Relaxed structures: TaNb5AsP5

One point defect at a time was put into TaNb5AsP5: P vacancy (site 1 of 5); As-on-Nb antisite (site 5 of 5); P interstitial. The perfect cell has 36 atoms. Its lattice was held, and the atoms relaxed.

A neutral P vacancy (site 1 of 5) in TaNb5AsP5 (Cm), 36-atom cell, relaxed in PBEsol (VASP):
35
Lattice="-5.9135 -4.9907 0.0178 5.9135 -4.9907 -0.0178 -2.8126 0 9.637" pbc="T T T"
Nb -3.188 -6.66 0.816
Nb 2.706 -4.991 0.794
Nb -3.188 -3.322 0.816
Ta -0.472 -8.307 1.598
Ta -0.47 -4.991 1.592
Ta -0.472 -1.674 1.598
P 1.338 -6.655 2.122
P -4.582 -4.991 2.112
P 1.338 -3.327 2.122
P -1.831 -6.657 2.929
P 4.08 -4.991 2.877
P -1.831 -3.324 2.929
Nb -4.137 -6.65 3.983
Nb 1.787 -4.991 3.972
Nb -4.137 -3.332 3.983
Nb -1.36 -8.33 4.755
Nb -1.361 -4.991 4.762
Nb -1.36 -1.651 4.755
P 0.431 -6.653 5.342
P 0.431 -3.329 5.342
P -5.473 -4.991 5.365
As -2.746 -6.664 6.18
As 3.151 -4.991 6.193
As -2.746 -3.318 6.18
Nb 0.788 -4.991 7.213
Nb -5.106 -6.655 7.258
Nb -5.106 -3.326 7.258
Nb -2.343 -8.302 8.126
Nb -2.35 -4.991 8.118
Nb -2.343 -1.679 8.126
P -0.499 -6.628 8.585
P -6.466 -4.991 8.619
P -0.499 -3.353 8.585
P -3.732 -6.681 9.385
P -3.732 -3.301 9.385

A neutral As-on-Nb antisite (site 5 of 5) in TaNb5AsP5 (Cm), 36-atom cell, relaxed in PBEsol (VASP):
36
Lattice="-5.9135 -4.9907 0.0178 5.9135 -4.9907 -0.0178 -2.8126 0 9.637" pbc="T T T"
As 2.313 -4.991 0.687
Nb -3.198 -6.634 0.819
Nb -3.198 -3.348 0.819
Ta -0.461 -8.305 1.611
Ta -0.444 -4.991 1.629
Ta -0.461 -1.676 1.611
P 1.33 -6.714 2.199
P -4.571 -4.991 2.153
P 1.33 -3.267 2.199
P -1.822 -6.657 2.919
P 4.043 -4.991 2.912
P -1.822 -3.324 2.919
Nb -4.115 -6.633 4.006
Nb 1.786 -4.991 4.01
Nb -4.115 -3.348 4.006
Nb -1.335 -8.334 4.753
Nb -1.337 -4.991 4.762
Nb -1.335 -1.647 4.753
P 0.449 -6.667 5.344
P 0.449 -3.314 5.344
P -5.457 -4.991 5.364
As -2.717 -6.656 6.176
As 3.197 -4.991 6.153
As -2.717 -3.326 6.176
Nb -5.073 -6.634 7.249
Nb 0.844 -4.991 7.198
Nb -5.073 -3.348 7.249
Nb -2.352 -8.331 8.116
Nb -2.316 -4.991 8.114
Nb -2.352 -1.65 8.116
P -0.505 -6.715 8.503
P -0.505 -3.267 8.503
P -6.43 -4.991 8.596
P -3.734 -6.651 9.409
P 2.135 -4.991 9.357
P -3.734 -3.33 9.409

A neutral P interstitial in TaNb5AsP5 (Cm), 36-atom cell, relaxed in PBEsol (VASP):
37
Lattice="-5.9135 -4.9907 0.0178 5.9135 -4.9907 -0.0178 -2.8126 0 9.637" pbc="T T T"
Nb -3.242 -6.654 0.824
Nb 2.785 -4.91 0.828
Nb -3.128 -3.407 0.846
Ta -0.467 -8.275 1.644
Ta -0.467 -5.033 1.644
Ta -0.479 -1.664 1.657
P 1.586 -6.654 1.93
P -4.582 -4.995 2.187
P 1.332 -3.323 2.169
P -2.087 -6.654 2.926
P 4.107 -4.975 2.966
P -1.807 -3.343 2.984
P 0.048 -6.654 3.52
Nb 1.777 -5 4.013
Nb -4.137 -3.318 4.031
Nb -4.213 -6.654 4.056
Nb -1.346 -8.281 4.824
Nb -1.346 -5.028 4.824
Nb -1.373 -1.664 4.804
P -5.492 -4.99 5.428
P 0.421 -3.328 5.411
P 0.505 -6.654 5.697
As -2.762 -6.654 6.223
As 3.181 -4.974 6.214
As -2.732 -3.344 6.231
Nb -5.104 -6.654 7.288
Nb 0.85 -4.932 7.338
Nb -5.064 -3.386 7.356
Nb -2.348 -1.664 8.141
Nb -2.317 -8.304 8.157
Nb -2.317 -5.005 8.157
P -6.446 -5.006 8.626
P -0.533 -3.311 8.608
P -0.477 -6.654 8.653
P -3.742 -6.654 9.412
P 2.236 -4.98 9.427
P -3.678 -3.338 9.444
